Relaxed structures: CaCl2

Shear strain was applied to CaCl2 between [110] and [001]. The strain is the decrease of the right angle between them, in hundredths of a radian. Only the atoms relaxed in the strained cells.

CaCl2 (Fm-3m), +1.12% shear strain between [110] and [001], relaxed in PBEsol (Quantum ESPRESSO):
{"group": "C2/m", "cell": {"a": 8.07, "b": 4.684, "c": 4.684, "beta": 124.84}, "sites": [["Ca", "2a", 0, 0, 0], ["Cl", "4i", 0.25, 0.5, 0.2509]]}

CaCl2 (Fm-3m), +2.25% shear strain between [110] and [001], relaxed in PBEsol (Quantum ESPRESSO):
{"group": "C2/m", "cell": {"a": 8.027, "b": 4.684, "c": 4.684, "beta": 124.4}, "sites": [["Ca", "2a", 0, 0, 0], ["Cl", "4i", 0.2499, 0.5, 0.2518]]}

CaCl2 (Fm-3m), +3.38% shear strain between [110] and [001], relaxed in PBEsol (Quantum ESPRESSO):
{"group": "C2/m", "cell": {"a": 7.983, "b": 4.684, "c": 4.684, "beta": 123.97}, "sites": [["Ca", "2a", 0, 0, 0], ["Cl", "4i", 0.2498, 0.5, 0.2526]]}
